Relaxed structures: NaBiZr2O6

In NaBiZr2O6, one O atom in 18 (4-fold site) was replaced by N or S. All runs used one cell of 30 atoms, in which the atoms and the lattice relaxed.

NaBiZr2O6 (R3), relaxed in HSE06 (our DFT code):
{"group": "R3", "cell": {"a": 5.724, "c": 14.416}, "sites": [["Bi", "3a", 0, 0, 0.5145], ["Na", "3a", 0, 0, 0.9992], ["O", "9b", 0.0877, 0.341, 0.802], ["O", "9b", 0.1028, 0.7442, 0.2933], ["Zr", "3a", 0, 0, 0.2262], ["Zr", "3a", 0, 0, 0.7334]]}

NaBiZr2O6 (R3), relaxed in PBEsol (our DFT code):
{"group": "R3", "cell": {"a": 5.708, "c": 14.355}, "sites": [["Bi", "3a", 0, 0, 0.4889], ["Na", "3a", 0, 0, 0.0014], ["O", "9b", 0.0088, 0.4165, 0.5316], ["O", "9b", 0.0235, 0.5923, 0.0387], ["Zr", "3a", 0, 0, 0.2677], ["Zr", "3a", 0, 0, 0.7722]]}

NaBiZr2O6 (R3), relaxed in N12 (VASP):
{"group": "R3", "cell": {"a": 5.688, "c": 14.336}, "sites": [["Bi", "3a", 0, 0, 0.4886], ["Na", "3a", 0, 0, 0.0002], ["O", "9b", 0.0081, 0.4179, 0.5317], ["O", "9b", 0.023, 0.5903, 0.039], ["Zr", "3a", 0, 0, 0.2675], ["Zr", "3a", 0, 0, 0.7724]]}

NaBiZr2O6 (R3), relaxed in r2SCAN+D3(BJ) (our DFT code):
{"group": "R3", "cell": {"a": 5.712, "c": 14.327}, "sites": [["Bi", "3a", 0, 0, 0.4889], ["Na", "3a", 0, 0, 0.0001], ["O", "9b", 0.0093, 0.4174, 0.5316], ["O", "9b", 0.0249, 0.5959, 0.0392], ["Zr", "3a", 0, 0, 0.2674], ["Zr", "3a", 0, 0, 0.772]]}

N substituting for O (4-fold site) in NaBiZr2O6 (R3), 1 in 18, spin-polarized, relaxed in HSE06 (our DFT code):
30
Lattice="-5.7346 -0.0005 -0.0116 -2.8669 4.9888 0.0237 -0.0292 -0.0857 -14.4385" pbc="T T T"
Zr -2.896 1.609 -13.472
O -4.119 0.343 -12.489
O -1.195 1.161 -12.483
O -3.357 3.306 -12.48
Bi -5.773 3.27 -11.824
Zr -2.905 4.92 -11.164
O -5.34 1.711 -10.214
O -7.309 3.643 -10.222
O -4.663 4.388 -10.206
Na -2.9 1.575 -9.677
Zr -5.777 3.202 -8.676
O -1.34 2.048 -7.688
O -4.083 2.802 -7.657
O -6.251 4.902 -7.673
Bi -2.899 4.768 -6.995
Zr -2.898 1.48 -6.407
O -1.556 0.273 -5.401
O -4.633 1.106 -5.382
N -2.477 3.363 -5.324
Na -5.627 3.279 -4.739
Zr -5.697 0.069 -3.831
O -6.192 1.772 -2.863
O -4.064 3.771 -2.81
O -6.881 4.594 -2.828
Bi -2.842 1.747 -2.193
Zr -5.712 3.39 -1.518
O -2.424 0.17 -0.571
O -4.401 2.097 -0.566
O -1.749 2.848 -0.566
Na -5.727 0.042 -0.023

N substituting for O (4-fold site) in NaBiZr2O6 (R3), 1 in 18, spin-polarized, relaxed in PBEsol (our DFT code):
30
Lattice="-5.7183 -0.0014 -0.0106 -2.858 4.9689 0.0205 -0.0267 -0.0753 -14.3692" pbc="T T T"
Zr -2.889 1.604 -13.423
O -4.102 0.315 -12.435
O -1.172 1.185 -12.426
O -3.382 3.299 -12.421
Bi -5.755 3.256 -11.819
Zr -2.894 4.903 -11.087
O -5.299 1.701 -10.15
O -7.305 3.615 -10.15
O -4.656 4.407 -10.141
Na -2.889 1.58 -9.637
Zr -5.745 3.208 -8.651
O -4.029 2.805 -7.655
O -1.288 2.013 -7.63
O -6.254 4.896 -7.631
Bi -2.87 4.784 -7.002
Zr -2.877 1.511 -6.349
O -1.563 0.284 -5.342
O -4.624 1.142 -5.342
N -2.469 3.371 -5.297
Na -5.639 3.275 -4.739
Zr -5.686 0.057 -3.825
O -6.212 1.767 -2.854
O -4.045 3.724 -2.8
O -6.838 4.595 -2.824
Bi -2.835 1.724 -2.235
Zr -5.702 3.362 -1.489
O -2.395 0.152 -0.551
O -4.413 2.061 -0.546
O -1.753 2.855 -0.545
Na -5.714 0.031 -0.025

N substituting for O (4-fold site) in NaBiZr2O6 (R3), 1 in 18, spin-polarized, relaxed in r2SCAN (our DFT code):
30
Lattice="-5.7404 0.0003 -0.0126 -2.8705 4.9938 0.0219 -0.0318 -0.0823 -14.4285" pbc="T T T"
Zr -2.904 1.613 -13.469
O -4.124 0.327 -12.487
O -1.187 1.179 -12.478
O -3.385 3.316 -12.476
Bi -5.783 3.276 -11.849
Zr -2.912 4.927 -11.139
O -5.323 1.714 -10.203
O -7.334 3.629 -10.209
O -4.684 4.42 -10.194
Na -2.906 1.581 -9.658
Zr -5.782 3.21 -8.678
O -1.33 2.031 -7.683
O -4.069 2.814 -7.67
O -6.276 4.912 -7.667
Bi -2.901 4.778 -7.022
Zr -2.897 1.49 -6.383
O -1.567 0.262 -5.387
O -4.646 1.145 -5.368
N -2.459 3.377 -5.327
Na -5.648 3.288 -4.728
Zr -5.702 0.068 -3.836
O -6.219 1.776 -2.864
O -4.064 3.755 -2.815
O -6.873 4.608 -2.835
Bi -2.844 1.744 -2.223
Zr -5.719 3.39 -1.5
O -2.403 0.164 -0.563
O -4.422 2.076 -0.56
O -1.763 2.871 -0.56
Na -5.733 0.04 -0.012

N substituting for O (4-fold site) in NaBiZr2O6 (R3), 1 in 18, spin-polarized, relaxed in N12 (VASP):
30
Lattice="-5.7001 -0.0007 -0.0121 -2.8495 4.9538 0.0197 -0.0305 -0.0749 -14.3528" pbc="T T T"
Zr -2.882 1.602 -13.407
O -4.091 0.327 -12.424
O -1.178 1.178 -12.416
O -3.364 3.289 -12.412
Bi -5.74 3.252 -11.802
Zr -2.889 4.892 -11.078
O -5.296 1.697 -10.142
O -7.283 3.618 -10.148
O -4.636 4.388 -10.135
Na -2.885 1.575 -9.611
Zr -5.737 3.196 -8.64
O -1.307 2.029 -7.631
O -4.039 2.795 -7.638
O -6.226 4.882 -7.63
Bi -2.871 4.754 -6.992
Zr -2.873 1.495 -6.347
O -1.558 0.286 -5.346
O -4.599 1.13 -5.331
N -2.461 3.353 -5.297
Na -5.608 3.265 -4.715
Zr -5.665 0.059 -3.821
O -6.184 1.755 -2.852
O -4.035 3.719 -2.804
O -6.827 4.571 -2.824
Bi -2.824 1.722 -2.228
Zr -5.681 3.354 -1.492
O -2.397 0.149 -0.555
O -4.395 2.067 -0.55
O -1.739 2.84 -0.551
Na -5.693 0.035 -0.014

N substituting for O (4-fold site) in NaBiZr2O6 (R3), 1 in 18, spin-polarized, relaxed in r2SCAN+D3(BJ) (our DFT code):
30
Lattice="-5.7206 -0.0004 -0.0116 -2.86 4.9771 0.0235 -0.0294 -0.0856 -14.346" pbc="T T T"
Zr -2.893 1.603 -13.395
O -4.108 0.311 -12.415
O -1.174 1.178 -12.405
O -3.382 3.303 -12.402
Bi -5.761 3.259 -11.799
Zr -2.9 4.905 -11.064
O -5.285 1.703 -10.141
O -7.314 3.598 -10.143
O -4.675 4.414 -10.129
Na -2.893 1.572 -9.604
Zr -5.757 3.195 -8.631
O -1.313 2.007 -7.635
O -4.039 2.803 -7.632
O -6.259 4.891 -7.614
Bi -2.885 4.767 -6.998
Zr -2.884 1.488 -6.337
O -1.564 0.251 -5.348
O -4.637 1.161 -5.333
N -2.435 3.37 -5.295
Na -5.636 3.278 -4.704
Zr -5.685 0.069 -3.816
O -6.208 1.773 -2.845
O -4.047 3.734 -2.795
O -6.841 4.599 -2.819
Bi -2.836 1.738 -2.228
Zr -5.701 3.378 -1.481
O -2.38 0.163 -0.553
O -4.417 2.053 -0.551
O -1.768 2.875 -0.551
Na -5.715 0.038 -0.011

S substituting for O (4-fold site) in NaBiZr2O6 (R3), 1 in 18, relaxed in HSE06 (our DFT code):
30
Lattice="-5.7348 -0.0112 -0.0007 -2.8577 5.0622 0.1068 -0.0018 -0.3122 -14.5587" pbc="T T T"
Zr -2.874 1.467 -13.522
O -4.1 0.176 -12.563
O -1.187 0.976 -12.549
O -3.323 3.165 -12.505
Bi -5.723 3.132 -11.864
Zr -2.868 4.806 -11.191
O -5.32 1.526 -10.297
O -7.271 3.495 -10.262
O -4.633 4.21 -10.247
Na -2.854 1.388 -9.862
Zr -5.778 2.99 -8.73
O -1.337 1.749 -7.868
O -4.071 2.609 -7.711
O -6.24 4.697 -7.7
Bi -2.918 4.676 -6.943
Zr -2.939 1.207 -6.601
O -1.553 0.114 -5.498
O -4.683 0.94 -5.504
S -2.186 3.081 -5.06
Na -5.246 3.184 -4.745
Zr -5.765 0.201 -3.785
O -6.094 1.911 -2.83
O -4.108 4.006 -2.678
O -6.97 4.842 -2.612
Bi -2.949 1.854 -2.092
Zr -5.769 3.562 -1.447
O -2.485 0.251 -0.517
O -4.427 2.243 -0.489
O -1.752 2.926 -0.489
Na -5.754 0.109 -0.032

S substituting for O (4-fold site) in NaBiZr2O6 (R3), 1 in 18, relaxed in PBEsol (our DFT code):
30
Lattice="-5.7157 -0.0144 0 -2.8454 5.0412 0.1107 0 -0.3231 -14.4738" pbc="T T T"
Zr -2.874 1.451 -13.461
O -4.077 0.129 -12.494
O -1.162 1.006 -12.47
O -3.346 3.15 -12.435
Bi -5.718 3.105 -11.85
Zr -2.868 4.775 -11.095
O -5.276 1.492 -10.214
O -7.27 3.446 -10.18
O -4.628 4.206 -10.163
Na -2.848 1.368 -9.817
Zr -5.755 2.963 -8.696
O -1.316 1.695 -7.819
O -4.03 2.617 -7.668
O -6.251 4.662 -7.645
Bi -2.91 4.641 -6.953
Zr -2.927 1.19 -6.537
O -4.671 0.956 -5.454
O -1.555 0.108 -5.438
S -2.165 3.059 -5.012
Na -5.231 3.169 -4.71
Zr -5.74 0.196 -3.777
O -6.129 1.888 -2.789
O -4.066 3.937 -2.663
O -6.908 4.836 -2.613
Bi -2.905 1.869 -2.143
Zr -5.735 3.551 -1.401
O -2.437 0.235 -0.486
O -4.425 2.213 -0.467
O -1.749 2.952 -0.464
Na -5.727 0.115 -0.041

S substituting for O (4-fold site) in NaBiZr2O6 (R3), 1 in 18, relaxed in r2SCAN (our DFT code):
30
Lattice="-5.7404 -0.0125 -0.0026 -2.8593 5.0664 0.105 -0.0066 -0.3103 -14.5505" pbc="T T T"
Zr -2.883 1.471 -13.519
O -4.102 0.156 -12.561
O -1.178 1 -12.543
O -3.351 3.177 -12.506
Bi -5.739 3.138 -11.893
Zr -2.88 4.813 -11.166
O -5.306 1.524 -10.284
O -7.301 3.476 -10.255
O -4.656 4.236 -10.238
Na -2.868 1.385 -9.841
Zr -5.793 2.992 -8.736
O -1.342 1.733 -7.872
O -4.067 2.638 -7.709
O -6.271 4.713 -7.715
Bi -2.938 4.671 -6.986
Zr -2.951 1.204 -6.577
O -1.566 0.099 -5.493
O -4.698 0.972 -5.491
S -2.159 3.094 -5.074
Na -5.239 3.182 -4.719
Zr -5.766 0.199 -3.792
O -6.126 1.905 -2.82
O -4.099 3.977 -2.686
O -6.959 4.854 -2.618
Bi -2.937 1.861 -2.119
Zr -5.766 3.563 -1.427
O -2.454 0.243 -0.505
O -4.437 2.222 -0.486
O -1.76 2.953 -0.479
Na -5.752 0.108 -0.023

S substituting for O (4-fold site) in NaBiZr2O6 (R3), 1 in 18, relaxed in N12 (VASP):
30
Lattice="-5.6966 -0.0115 -0.0009 -2.8384 5.0275 0.1059 -0.0023 -0.3101 -14.4589" pbc="T T T"
Zr -2.864 1.459 -13.444
O -4.067 0.153 -12.485
O -1.169 1.002 -12.463
O -3.328 3.149 -12.429
Bi -5.7 3.113 -11.834
Zr -2.861 4.774 -11.091
O -5.274 1.501 -10.208
O -7.247 3.462 -10.179
O -4.609 4.2 -10.164
Na -2.846 1.373 -9.787
Zr -5.745 2.966 -8.686
O -1.327 1.726 -7.814
O -4.036 2.614 -7.656
O -6.222 4.666 -7.65
Bi -2.905 4.62 -6.941
Zr -2.92 1.193 -6.531
O -1.55 0.118 -5.44
O -4.643 0.958 -5.44
S -2.162 3.067 -5.035
Na -5.216 3.166 -4.7
Zr -5.715 0.197 -3.773
O -6.097 1.881 -2.799
O -4.059 3.933 -2.672
O -6.897 4.81 -2.612
Bi -2.898 1.861 -2.13
Zr -5.715 3.541 -1.411
O -2.439 0.232 -0.494
O -4.405 2.216 -0.476
O -1.735 2.931 -0.471
Na -5.708 0.115 -0.024

S substituting for O (4-fold site) in NaBiZr2O6 (R3), 1 in 18, relaxed in r2SCAN+D3(BJ) (our DFT code):
30
Lattice="-5.7199 -0.0139 -0.003 -2.8478 5.0469 0.1051 -0.0078 -0.3119 -14.4625" pbc="T T T"
Zr -2.877 1.463 -13.441
O -4.087 0.141 -12.484
O -1.168 1.006 -12.463
O -3.351 3.168 -12.431
Bi -5.723 3.123 -11.843
Zr -2.873 4.792 -11.088
O -5.271 1.512 -10.215
O -7.285 3.443 -10.189
O -4.651 4.229 -10.17
Na -2.86 1.374 -9.784
Zr -5.773 2.977 -8.689
O -1.335 1.711 -7.825
O -4.043 2.637 -7.662
O -6.259 4.695 -7.669
Bi -2.929 4.649 -6.969
Zr -2.941 1.197 -6.528
O -1.56 0.09 -5.454
O -4.686 0.983 -5.452
S -2.134 3.087 -5.045
Na -5.215 3.168 -4.684
Zr -5.747 0.197 -3.776
O -6.119 1.894 -2.795
O -4.079 3.945 -2.67
O -6.925 4.84 -2.603
Bi -2.92 1.857 -2.128
Zr -5.743 3.549 -1.406
O -2.427 0.24 -0.494
O -4.429 2.198 -0.477
O -1.763 2.958 -0.468
Na -5.729 0.108 -0.027
